Relaxed structures: SiC

A uniaxial stress strained SiC along [1-100]. Positive strain is tensile. The atoms and the rest of the lattice relaxed, so that the only stress is the imposed one.

SiC (P3m1), -2% uniaxial strain along [1-100], relaxed in HSE06 (VASP):
{"group": "Cm", "cell": {"a": 5.213, "b": 3.086, "c": 12.581, "beta": 90.3}, "sites": [["C", "2a", 0.0012, 0, 0.8502], ["C", "2a", 0.1662, 0.5, 0.05], ["C", "2a", 0.3313, 0, 0.2498], ["C", "2a", 0.3364, 0, 0.6498], ["C", "2a", 0.4962, 0.5, 0.4494], ["Si", "2a", 0.0013, 0, 0.9999], ["Si", "2a", 0.1664, 0.5, 0.1996], ["Si", "2a", 0.3314, 0, 0.3994], ["Si", "2a", 0.3363, 0, 0.7998], ["Si", "2a", 0.5, 0.5, 0.5994]]}

SiC (P3m1), -2% uniaxial strain along [1-100], relaxed in PBEsol (VASP):
{"group": "Cm", "cell": {"a": 5.228, "b": 3.095, "c": 12.619, "beta": 90.31}, "sites": [["C", "2a", 0.0013, 0, 0.8503], ["C", "2a", 0.1662, 0.5, 0.05], ["C", "2a", 0.3312, 0, 0.2498], ["C", "2a", 0.3365, 0, 0.6498], ["C", "2a", 0.496, 0.5, 0.4494], ["Si", "2a", 0.0014, 0, 0.9999], ["Si", "2a", 0.1664, 0.5, 0.1996], ["Si", "2a", 0.3313, 0, 0.3993], ["Si", "2a", 0.3364, 0, 0.7998], ["Si", "2a", 0.5, 0.5, 0.5994]]}

SiC (P3m1), -2% uniaxial strain along [1-100], relaxed in r2SCAN (VASP):
{"group": "Cm", "cell": {"a": 5.224, "b": 3.091, "c": 12.606, "beta": 90.3}, "sites": [["C", "2a", 0.0012, 0, 0.8503], ["C", "2a", 0.1663, 0.5, 0.05], ["C", "2a", 0.3314, 0, 0.2498], ["C", "2a", 0.3363, 0, 0.6498], ["C", "2a", 0.4963, 0.5, 0.4494], ["Si", "2a", 0, 0, 0.5994], ["Si", "2a", 0.0013, 0, 0.9999], ["Si", "2a", 0.1664, 0.5, 0.1996], ["Si", "2a", 0.3314, 0, 0.3994], ["Si", "2a", 0.3362, 0, 0.7998]]}

SiC (P3m1), -2% uniaxial strain along [1-100], relaxed in LDA (GPAW):
{"group": "Cm", "cell": {"a": 5.203, "b": 3.08, "c": 12.56, "beta": 90.32}, "sites": [["C", "2a", 0.0013, 0, 0.8503], ["C", "2a", 0.1662, 0.5, 0.05], ["C", "2a", 0.3312, 0, 0.2498], ["C", "2a", 0.3365, 0, 0.6498], ["C", "2a", 0.4961, 0.5, 0.4494], ["Si", "2a", 0.0014, 0, 0.9999], ["Si", "2a", 0.1664, 0.5, 0.1996], ["Si", "2a", 0.3313, 0, 0.3993], ["Si", "2a", 0.3365, 0, 0.7998], ["Si", "2a", 0.4999, 0.5, 0.5994]]}

SiC (P3m1), -1% uniaxial strain along [1-100], relaxed in HSE06 (VASP):
{"group": "Cm", "cell": {"a": 5.267, "b": 3.078, "c": 12.572, "beta": 90.14}, "sites": [["C", "2a", 0.0006, 0, 0.8501], ["C", "2a", 0.1665, 0.5, 0.0499], ["C", "2a", 0.3324, 0, 0.2497], ["C", "2a", 0.3348, 0, 0.6497], ["C", "2a", 0.4982, 0.5, 0.4493], ["Si", "2a", 0, 0, 0.5995], ["Si", "2a", 0.0006, 0, 0], ["Si", "2a", 0.1665, 0.5, 0.1997], ["Si", "2a", 0.3324, 0, 0.3995], ["Si", "2a", 0.3347, 0, 0.7999]]}

SiC (P3m1), -1% uniaxial strain along [1-100], relaxed in PBEsol (VASP):
{"group": "Cm", "cell": {"a": 5.282, "b": 3.087, "c": 12.61, "beta": 90.15}, "sites": [["C", "2a", 0.0006, 0, 0.8502], ["C", "2a", 0.1664, 0.5, 0.0499], ["C", "2a", 0.3323, 0, 0.2497], ["C", "2a", 0.3348, 0, 0.6497], ["C", "2a", 0.4981, 0.5, 0.4493], ["Si", "2a", 0.0007, 0, 0], ["Si", "2a", 0.1665, 0.5, 0.1997], ["Si", "2a", 0.3324, 0, 0.3994], ["Si", "2a", 0.3348, 0, 0.7999], ["Si", "2a", 0.5, 0.5, 0.5995]]}

SiC (P3m1), -1% uniaxial strain along [1-100], relaxed in LDA (GPAW):
{"group": "Cm", "cell": {"a": 5.256, "b": 3.073, "c": 12.55, "beta": 90.15}, "sites": [["C", "2a", 0.0006, 0, 0.8502], ["C", "2a", 0.1664, 0.5, 0.0499], ["C", "2a", 0.3323, 0, 0.2497], ["C", "2a", 0.3348, 0, 0.6497], ["C", "2a", 0.4981, 0.5, 0.4493], ["Si", "2a", 0.0007, 0, 0], ["Si", "2a", 0.1665, 0.5, 0.1997], ["Si", "2a", 0.3324, 0, 0.3994], ["Si", "2a", 0.3348, 0, 0.7999], ["Si", "2a", 0.5, 0.5, 0.5995]]}

SiC (P3m1), +1% uniaxial strain along [1-100], relaxed in HSE06 (VASP):
{"group": "Cm", "cell": {"a": 5.373, "b": 3.065, "c": 12.553, "beta": 90.13}, "sites": [["C", "2a", 0.0005, 0, 0.85], ["C", "2a", 0.1658, 0.5, 0.2495], ["C", "2a", 0.168, 0.5, 0.6495], ["C", "2a", 0.3331, 0, 0.0497], ["C", "2a", 0.4983, 0.5, 0.4491], ["Si", "2a", 0, 0, 0.5997], ["Si", "2a", 0.0006, 0, 0.0002], ["Si", "2a", 0.1658, 0.5, 0.3997], ["Si", "2a", 0.1679, 0.5, 0.8], ["Si", "2a", 0.3332, 0, 0.1999]]}

SiC (P3m1), +1% uniaxial strain along [1-100], relaxed in PBEsol (VASP):
{"group": "Cm", "cell": {"a": 5.388, "b": 3.074, "c": 12.59, "beta": 90.14}, "sites": [["C", "2a", 0.0006, 0, 0.85], ["C", "2a", 0.1657, 0.5, 0.2495], ["C", "2a", 0.1681, 0.5, 0.6495], ["C", "2a", 0.3331, 0, 0.0497], ["C", "2a", 0.4983, 0.5, 0.4491], ["Si", "2a", 0, 0, 0.5997], ["Si", "2a", 0.0006, 0, 0.0002], ["Si", "2a", 0.1658, 0.5, 0.3996], ["Si", "2a", 0.168, 0.5, 0.8001], ["Si", "2a", 0.3332, 0, 0.1999]]}

SiC (P3m1), +1% uniaxial strain along [1-100], relaxed in LDA (GPAW):
{"group": "Cm", "cell": {"a": 5.362, "b": 3.059, "c": 12.529, "beta": 90.14}, "sites": [["C", "2a", 0.0006, 0, 0.85], ["C", "2a", 0.1657, 0.5, 0.2495], ["C", "2a", 0.168, 0.5, 0.6495], ["C", "2a", 0.3331, 0, 0.0497], ["C", "2a", 0.4983, 0.5, 0.4491], ["Si", "2a", 0.0006, 0, 0.0002], ["Si", "2a", 0.1658, 0.5, 0.3996], ["Si", "2a", 0.168, 0.5, 0.8001], ["Si", "2a", 0.3332, 0, 0.1999], ["Si", "2a", 0.5, 0.5, 0.5997]]}

SiC (P3m1), +2% uniaxial strain along [1-100], relaxed in HSE06 (VASP):
{"group": "Cm", "cell": {"a": 5.426, "b": 3.06, "c": 12.543, "beta": 90.25}, "sites": [["C", "2a", 0.001, 0, 0.8499], ["C", "2a", 0.165, 0.5, 0.2494], ["C", "2a", 0.1692, 0.5, 0.6494], ["C", "2a", 0.333, 0, 0.0496], ["C", "2a", 0.4969, 0.5, 0.449], ["Si", "2a", 0.0001, 0, 0.5998], ["Si", "2a", 0.001, 0, 0.0003], ["Si", "2a", 0.165, 0.5, 0.3998], ["Si", "2a", 0.1691, 0.5, 0.8001], ["Si", "2a", 0.333, 0, 0.2]]}

SiC (P3m1), +2% uniaxial strain along [1-100], relaxed in PBEsol (VASP):
{"group": "Cm", "cell": {"a": 5.442, "b": 3.068, "c": 12.579, "beta": 90.26}, "sites": [["C", "2a", 0.0011, 0, 0.8499], ["C", "2a", 0.1649, 0.5, 0.2494], ["C", "2a", 0.1693, 0.5, 0.6494], ["C", "2a", 0.333, 0, 0.0496], ["C", "2a", 0.4967, 0.5, 0.449], ["Si", "2a", 0.0001, 0, 0.5998], ["Si", "2a", 0.0011, 0, 0.0003], ["Si", "2a", 0.1649, 0.5, 0.3997], ["Si", "2a", 0.1692, 0.5, 0.8002], ["Si", "2a", 0.333, 0, 0.2]]}

SiC (P3m1), +2% uniaxial strain along [1-100], relaxed in LDA (GPAW):
{"group": "Cm", "cell": {"a": 5.416, "b": 3.053, "c": 12.518, "beta": 90.26}, "sites": [["C", "2a", 0.0011, 0, 0.8499], ["C", "2a", 0.1649, 0.5, 0.2494], ["C", "2a", 0.1693, 0.5, 0.6494], ["C", "2a", 0.333, 0, 0.0496], ["C", "2a", 0.4967, 0.5, 0.449], ["Si", "2a", 0, 0, 0.5998], ["Si", "2a", 0.0011, 0, 0.0003], ["Si", "2a", 0.1649, 0.5, 0.3997], ["Si", "2a", 0.1692, 0.5, 0.8002], ["Si", "2a", 0.3331, 0, 0.2]]}

SiC (P3m1), +2% uniaxial strain along [1-100], other dimensions held, relaxed in HSE06 (VASP):
{"group": "Cm", "cell": {"a": 5.426, "b": 3.071, "c": 12.563, "beta": 90.0}, "sites": [["C", "2a", 0.0009, 0, 0.8499], ["C", "2a", 0.1652, 0.5, 0.2494], ["C", "2a", 0.1687, 0.5, 0.6494], ["C", "2a", 0.333, 0, 0.0496], ["C", "2a", 0.4973, 0.5, 0.449], ["Si", "2a", 0.0002, 0, 0.5998], ["Si", "2a", 0.0009, 0, 0.0003], ["Si", "2a", 0.1653, 0.5, 0.3998], ["Si", "2a", 0.1688, 0.5, 0.8001], ["Si", "2a", 0.3331, 0, 0.2]]}

SiC (P3m1), +2% uniaxial strain along [1-100], other dimensions held, relaxed in PBEsol (VASP):
{"group": "Cm", "cell": {"a": 5.442, "b": 3.08, "c": 12.6, "beta": 90.0}, "sites": [["C", "2a", 0.0009, 0, 0.8499], ["C", "2a", 0.1651, 0.5, 0.2494], ["C", "2a", 0.1688, 0.5, 0.6494], ["C", "2a", 0.333, 0, 0.0496], ["C", "2a", 0.4971, 0.5, 0.449], ["Si", "2a", 0.0002, 0, 0.5998], ["Si", "2a", 0.001, 0, 0.0003], ["Si", "2a", 0.1652, 0.5, 0.3997], ["Si", "2a", 0.1689, 0.5, 0.8002], ["Si", "2a", 0.3331, 0, 0.2]]}

SiC (P3m1), +2% uniaxial strain along [1-100], other dimensions held, relaxed in LDA (GPAW):
{"group": "Cm", "cell": {"a": 5.416, "b": 3.065, "c": 12.54, "beta": 90.0}, "sites": [["C", "2a", 0.0009, 0, 0.8499], ["C", "2a", 0.1651, 0.5, 0.2494], ["C", "2a", 0.1688, 0.5, 0.6494], ["C", "2a", 0.333, 0, 0.0496], ["C", "2a", 0.4971, 0.5, 0.449], ["Si", "2a", 0.0001, 0, 0.5998], ["Si", "2a", 0.001, 0, 0.0003], ["Si", "2a", 0.1653, 0.5, 0.3997], ["Si", "2a", 0.1689, 0.5, 0.8002], ["Si", "2a", 0.3331, 0, 0.2]]}
